Relaxed structures: Hf3Ru2Ni

In Hf3Ru2Ni, every Ni atom was replaced by Co, Cu or Pt. Each began in the structure of Hf3Ru2Ni, and the atoms and the lattice relaxed within its symmetry.

Hf3Ru2Ni (P4/mmm), relaxed in SOGGA (VASP):
{"group": "P4/mmm", "cell": {"a": 3.176, "c": 9.529}, "sites": [["Hf", "1a", 0, 0, 0], ["Hf", "2g", 0, 0, 0.3374], ["Ni", "1d", 0.5, 0.5, 0.5], ["Ru", "2h", 0.5, 0.5, 0.1691]]}

Hf3Ru2Ni (P4/mmm), relaxed in r2SCAN+rVV10 (our DFT code):
{"group": "P4/mmm", "cell": {"a": 3.201, "c": 9.577}, "sites": [["Hf", "1a", 0, 0, 0], ["Hf", "2g", 0, 0, 0.3382], ["Ni", "1d", 0.5, 0.5, 0.5], ["Ru", "2h", 0.5, 0.5, 0.1692]]}

Hf3Ru2Ni (P4/mmm), relaxed in HSE06 (our DFT code):
{"group": "P4/mmm", "cell": {"a": 3.231, "c": 9.497}, "sites": [["Hf", "1a", 0, 0, 0], ["Hf", "2g", 0, 0, 0.3392], ["Ni", "1d", 0.5, 0.5, 0.5], ["Ru", "2h", 0.5, 0.5, 0.1698]]}

Hf3Ru2Co (P4/mmm), relaxed in PBEsol (our DFT code):
{"group": "P4/mmm", "cell": {"a": 3.192, "c": 9.45}, "sites": [["Co", "1d", 0.5, 0.5, 0.5], ["Hf", "1a", 0, 0, 0], ["Hf", "2g", 0, 0, 0.3395], ["Ru", "2h", 0.5, 0.5, 0.1704]]}

Hf3Ru2Co (P4/mmm), relaxed in SOGGA (VASP):
{"group": "P4/mmm", "cell": {"a": 3.18, "c": 9.413}, "sites": [["Co", "1d", 0.5, 0.5, 0.5], ["Hf", "1a", 0, 0, 0], ["Hf", "2g", 0, 0, 0.3394], ["Ru", "2h", 0.5, 0.5, 0.1704]]}

Hf3Ru2Co (P4/mmm), relaxed in r2SCAN+rVV10 (our DFT code):
{"group": "P4/mmm", "cell": {"a": 3.203, "c": 9.472}, "sites": [["Co", "1d", 0.5, 0.5, 0.5], ["Hf", "1a", 0, 0, 0], ["Hf", "2g", 0, 0, 0.3396], ["Ru", "2h", 0.5, 0.5, 0.1706]]}

Hf3Ru2Cu (P4/mmm), relaxed in SOGGA (VASP):
{"group": "P4/mmm", "cell": {"a": 3.181, "c": 9.682}, "sites": [["Cu", "1d", 0.5, 0.5, 0.5], ["Hf", "1a", 0, 0, 0], ["Hf", "2g", 0, 0, 0.3319], ["Ru", "2h", 0.5, 0.5, 0.1669]]}

Hf3Ru2Cu (P4/mmm), relaxed in r2SCAN+rVV10 (our DFT code):
{"group": "P4/mmm", "cell": {"a": 3.202, "c": 9.749}, "sites": [["Cu", "1d", 0.5, 0.5, 0.5], ["Hf", "1a", 0, 0, 0], ["Hf", "2g", 0, 0, 0.3326], ["Ru", "2h", 0.5, 0.5, 0.1672]]}

Hf3Ru2Pt (P4/mmm), relaxed in PBEsol (our DFT code):
{"group": "P4/mmm", "cell": {"a": 3.194, "c": 9.986}, "sites": [["Hf", "1a", 0, 0, 0], ["Hf", "2g", 0, 0, 0.325], ["Pt", "1d", 0.5, 0.5, 0.5], ["Ru", "2h", 0.5, 0.5, 0.1631]]}

Hf3Ru2Pt (P4/mmm), relaxed in SOGGA (VASP):
{"group": "P4/mmm", "cell": {"a": 3.183, "c": 9.932}, "sites": [["Hf", "1a", 0, 0, 0], ["Hf", "2g", 0, 0, 0.3252], ["Pt", "1d", 0.5, 0.5, 0.5], ["Ru", "2h", 0.5, 0.5, 0.1633]]}

Hf3Ru2Pt (P4/mmm), relaxed in r2SCAN+rVV10 (our DFT code):
{"group": "P4/mmm", "cell": {"a": 3.207, "c": 10.001}, "sites": [["Hf", "1a", 0, 0, 0], ["Hf", "2g", 0, 0, 0.3254], ["Pt", "1d", 0.5, 0.5, 0.5], ["Ru", "2h", 0.5, 0.5, 0.1635]]}

Hf3Ru2Pt (P4/mmm), relaxed in HSE06 (our DFT code):
{"group": "P4/mmm", "cell": {"a": 3.22, "c": 10.047}, "sites": [["Hf", "1a", 0, 0, 0], ["Hf", "2g", 0, 0, 0.3258], ["Pt", "1d", 0.5, 0.5, 0.5], ["Ru", "2h", 0.5, 0.5, 0.1633]]}

Hf3Ru2Pt (P4/mmm), held on the lattice of Hf3Ru2Ni, relaxed in r2SCAN (our DFT code):
{"group": "P4/mmm", "cell": {"a": 3.211, "c": 9.613}, "sites": [["Hf", "1a", 0, 0, 0], ["Hf", "2g", 0, 0, 0.3282], ["Pt", "1d", 0.5, 0.5, 0.5], ["Ru", "2h", 0.5, 0.5, 0.1653]]}

Hf3Ru2Pt (P4/mmm), held on the lattice of Hf3Ru2Ni, relaxed in PBEsol (our DFT code):
{"group": "P4/mmm", "cell": {"a": 3.187, "c": 9.568}, "sites": [["Hf", "1a", 0, 0, 0], ["Hf", "2g", 0, 0, 0.3275], ["Pt", "1d", 0.5, 0.5, 0.5], ["Ru", "2h", 0.5, 0.5, 0.1649]]}

Hf3Ru2Pt (P4/mmm), held on the lattice of Hf3Ru2Ni, relaxed in SOGGA (VASP):
{"group": "P4/mmm", "cell": {"a": 3.176, "c": 9.53}, "sites": [["Hf", "1a", 0, 0, 0], ["Hf", "2g", 0, 0, 0.3277], ["Pt", "1d", 0.5, 0.5, 0.5], ["Ru", "2h", 0.5, 0.5, 0.165]]}

Hf3Ru2Pt (P4/mmm), held on the lattice of Hf3Ru2Ni, relaxed in r2SCAN+rVV10 (our DFT code):
{"group": "P4/mmm", "cell": {"a": 3.2, "c": 9.578}, "sites": [["Hf", "1a", 0, 0, 0], ["Hf", "2g", 0, 0, 0.3283], ["Pt", "1d", 0.5, 0.5, 0.5], ["Ru", "2h", 0.5, 0.5, 0.1653]]}
